Relaxed structures: Co3Si2

In Co3Si2, one Si atom in 12 was replaced by Al or Sb. All runs used one cell of 30 atoms, in which the atoms and the lattice relaxed.

Co3Si2 (P-3m1), relaxed in r2SCAN:
{"group": "P-3m1", "cell": {"a": 3.734, "c": 4.656}, "sites": [["Co", "1a", 0, 0, 0], ["Co", "2d", "1/3", "2/3", 0.3297], ["Si", "2d", "1/3", "2/3", 0.8136]]}

Co3Si2 (P-3m1), relaxed in r2SCAN+SOC:
{"group": "P-3m1", "cell": {"a": 3.734, "c": 4.656}, "sites": [["Co", "1a", 0, 0, 0], ["Co", "2d", "1/3", "2/3", 0.6703], ["Si", "2d", "1/3", "2/3", 0.1864]]}

Co3Si2 (P-3m1), relaxed in HSE06:
{"group": "P-3m1", "cell": {"a": 3.717, "c": 4.621}, "sites": [["Co", "1a", 0, 0, 0], ["Co", "2d", "1/3", "2/3", 0.6721], ["Si", "2d", "1/3", "2/3", 0.1899]]}

Al substituting for Si in Co3Si2 (P-3m1), 1 in 12, relaxed in r2SCAN:
{"group": "P31m", "cell": {"a": 6.485, "c": 9.334}, "sites": [["Al", "1a", 0, 0, 0.4083], ["Co", "1a", 0, 0, 0.1597], ["Co", "1a", 0, 0, 0.6698], ["Co", "2b", "1/3", "2/3", 0.1638], ["Co", "2b", "1/3", "2/3", 0.6658], ["Co", "3c", 0, 0.3333, 0.8351], ["Co", "3c", 0, 0.3416, 0.3333], ["Co", "3c", 0, 0.6607, 0.5035], ["Co", "3c", 0, 0.6657, 0.9991], ["Si", "1a", 0, 0, 0.9082], ["Si", "2b", "1/3", "2/3", 0.407], ["Si", "2b", "1/3", "2/3", 0.9066], ["Si", "3c", 0, 0.3296, 0.5923], ["Si", "3c", 0, 0.3331, 0.0926]]}

Al substituting for Si in Co3Si2 (P-3m1), 1 in 12, relaxed in PBEsol:
{"group": "P31m", "cell": {"a": 6.478, "c": 9.335}, "sites": [["Al", "1a", 0, 0, 0.4074], ["Co", "1a", 0, 0, 0.1596], ["Co", "1a", 0, 0, 0.6698], ["Co", "2b", "1/3", "2/3", 0.164], ["Co", "2b", "1/3", "2/3", 0.6659], ["Co", "3c", 0, 0.3334, 0.8349], ["Co", "3c", 0, 0.3421, 0.3331], ["Co", "3c", 0, 0.6607, 0.5039], ["Co", "3c", 0, 0.6657, 0.9992], ["Si", "1a", 0, 0, 0.9079], ["Si", "2b", "1/3", "2/3", 0.4069], ["Si", "2b", "1/3", "2/3", 0.9064], ["Si", "3c", 0, 0.3295, 0.5925], ["Si", "3c", 0, 0.3332, 0.0927]]}

Al substituting for Si in Co3Si2 (P-3m1), 1 in 12, relaxed in r2SCAN+SOC:
{"group": "P31m", "cell": {"a": 6.485, "c": 9.334}, "sites": [["Al", "1a", 0, 0, 0.4083], ["Co", "1a", 0, 0, 0.1597], ["Co", "1a", 0, 0, 0.6698], ["Co", "2b", "1/3", "2/3", 0.1638], ["Co", "2b", "1/3", "2/3", 0.6658], ["Co", "3c", 0, 0.3333, 0.8351], ["Co", "3c", 0, 0.3416, 0.3333], ["Co", "3c", 0, 0.6607, 0.5035], ["Co", "3c", 0, 0.6657, 0.9991], ["Si", "1a", 0, 0, 0.9082], ["Si", "2b", "1/3", "2/3", 0.407], ["Si", "2b", "1/3", "2/3", 0.9066], ["Si", "3c", 0, 0.3296, 0.5923], ["Si", "3c", 0, 0.3331, 0.0926]]}

Al substituting for Si in Co3Si2 (P-3m1), 1 in 12, relaxed in HSE06:
{"group": "P31m", "cell": {"a": 6.458, "c": 9.255}, "sites": [["Al", "1a", 0, 0, 0.4053], ["Co", "1a", 0, 0, 0.1576], ["Co", "1a", 0, 0, 0.6684], ["Co", "2b", "1/3", "2/3", 0.1631], ["Co", "2b", "1/3", "2/3", 0.6649], ["Co", "3c", 0, 0.3333, 0.8362], ["Co", "3c", 0, 0.3414, 0.3346], ["Co", "3c", 0, 0.6614, 0.5031], ["Co", "3c", 0, 0.6657, 0.999], ["Si", "1a", 0, 0, 0.9059], ["Si", "2b", "1/3", "2/3", 0.4056], ["Si", "2b", "1/3", "2/3", 0.905], ["Si", "3c", 0, 0.3296, 0.5942], ["Si", "3c", 0, 0.3332, 0.0947]]}

Sb substituting for Si in Co3Si2 (P-3m1), 1 in 12, relaxed in r2SCAN:
{"group": "P31m", "cell": {"a": 6.526, "c": 9.438}, "sites": [["Co", "1a", 0, 0, 0.1448], ["Co", "1a", 0, 0, 0.666], ["Co", "2b", "1/3", "2/3", 0.1641], ["Co", "2b", "1/3", "2/3", 0.668], ["Co", "3c", 0, 0.3345, 0.8373], ["Co", "3c", 0, 0.3538, 0.3324], ["Co", "3c", 0, 0.6605, 0.5067], ["Co", "3c", 0, 0.6677, 0.9982], ["Sb", "1a", 0, 0, 0.3938], ["Si", "1a", 0, 0, 0.9009], ["Si", "2b", "1/3", "2/3", 0.4096], ["Si", "2b", "1/3", "2/3", 0.908], ["Si", "3c", 0, 0.3356, 0.5997], ["Si", "3c", 0, 0.3387, 0.0908]]}

Sb substituting for Si in Co3Si2 (P-3m1), 1 in 12, relaxed in PBEsol:
{"group": "P31m", "cell": {"a": 6.514, "c": 9.446}, "sites": [["Co", "1a", 0, 0, 0.1443], ["Co", "1a", 0, 0, 0.6656], ["Co", "2b", "1/3", "2/3", 0.1643], ["Co", "2b", "1/3", "2/3", 0.6682], ["Co", "3c", 0, 0.3345, 0.8371], ["Co", "3c", 0, 0.3546, 0.3322], ["Co", "3c", 0, 0.6608, 0.5072], ["Co", "3c", 0, 0.6676, 0.9982], ["Sb", "1a", 0, 0, 0.3929], ["Si", "1a", 0, 0, 0.9002], ["Si", "2b", "1/3", "2/3", 0.4097], ["Si", "2b", "1/3", "2/3", 0.9077], ["Si", "3c", 0, 0.3354, 0.5999], ["Si", "3c", 0, 0.3386, 0.0912]]}

Sb substituting for Si in Co3Si2 (P-3m1), 1 in 12, relaxed in r2SCAN+SOC:
{"group": "P31m", "cell": {"a": 6.526, "c": 9.438}, "sites": [["Co", "1a", 0, 0, 0.1448], ["Co", "1a", 0, 0, 0.6659], ["Co", "2b", "1/3", "2/3", 0.1641], ["Co", "2b", "1/3", "2/3", 0.668], ["Co", "3c", 0, 0.3345, 0.8373], ["Co", "3c", 0, 0.3538, 0.3324], ["Co", "3c", 0, 0.6606, 0.5067], ["Co", "3c", 0, 0.6677, 0.9982], ["Sb", "1a", 0, 0, 0.3938], ["Si", "1a", 0, 0, 0.9008], ["Si", "2b", "1/3", "2/3", 0.4096], ["Si", "2b", "1/3", "2/3", 0.908], ["Si", "3c", 0, 0.3356, 0.5997], ["Si", "3c", 0, 0.3387, 0.0908]]}

Sb substituting for Si in Co3Si2 (P-3m1), 1 in 12, relaxed in HSE06:
{"group": "P31m", "cell": {"a": 6.497, "c": 9.354}, "sites": [["Co", "1a", 0, 0, 0.1464], ["Co", "1a", 0, 0, 0.6666], ["Co", "2b", "1/3", "2/3", 0.1629], ["Co", "2b", "1/3", "2/3", 0.6669], ["Co", "3c", 0, 0.3341, 0.8381], ["Co", "3c", 0, 0.3513, 0.3328], ["Co", "3c", 0, 0.6601, 0.5054], ["Co", "3c", 0, 0.6673, 0.9983], ["Sb", "1a", 0, 0, 0.3955], ["Si", "1a", 0, 0, 0.9015], ["Si", "2b", "1/3", "2/3", 0.4069], ["Si", "2b", "1/3", "2/3", 0.906], ["Si", "3c", 0, 0.3358, 0.6014], ["Si", "3c", 0, 0.3384, 0.0922]]}
